Crystal record: MgSiO3 (R3m)

MgSiO3 was derived from MgGeO3 (R3m; itself made from Sb2Se2Te by substitution) by replacing Ge by Si.

rev-vdW-DF2: plane-wave DFT (VASP), gave the structure
r2SCAN+rVV10: meta-GGA DFT (VASP), at the rev-vdW-DF2 geometry
PBE: plane-wave DFT (Quantum ESPRESSO), at the rev-vdW-DF2 geometry

Computing times, on virtual CPUs of a shared server
Method | k-points | One run
rev-vdW-DF2 (VASP) | 13×13×13 | not given
PBE (Quantum ESPRESSO) | 13×13×13 | 80 s on 4 CPUs
r2SCAN+rVV10 (VASP) | 13×13×13 | not given
One run is the wall time to compute the 5-atom cell from scratch, at fixed geometry with those k-points, plus any analysis of its bands, orbitals and charges, which differs between methods.

A machine-learned potential finds that this structure, once disturbed, distorts and gains at least 324 meV per atom.

The crystal is trigonal (R3m). Its primitive cell in POSCAR format:
MgSiO3
1.0
-2.9643 0 0
1.4822 -2.5672 0
1.4822 0.8557 7.3707
O Mg Si
3 1 1
Direct
0.0682 0.0341 0.1023
0.4573 0.2287 0.686
0.5528 0.7764 0.3292
0.1639 0.5819 0.7458
0.816 0.408 0.224

Mg has 3 O at 1.77 Å; Si has 6 O at 1.88 to 1.93 Å.

Property | Method and value
Band gap (eV) | rev-vdW-DF2 gives 0.35, r2SCAN+rVV10 gives 0.85, PBE gives 0.43
Formation energy (eV/atom) | rev-vdW-DF2 gives −2.202
Volume per atom (Å³) | rev-vdW-DF2 gives 11.22
Harmonic-mean electron mass (m_e) | rev-vdW-DF2 gives 0.295

In rev-vdW-DF2 the gap is direct; the valence edge is mainly O p; the conduction edge is mainly Si s and O s. In Quantum ESPRESSO, rev-vdW-DF2 gives a band gap of 0.43 eV. Local-orbital LDA in the program SIESTA disagrees on the volume per atom, giving 10.14 Å³.

A sample of this composition has been made, with a cell that fits R-3 (Reynard et al., 1996).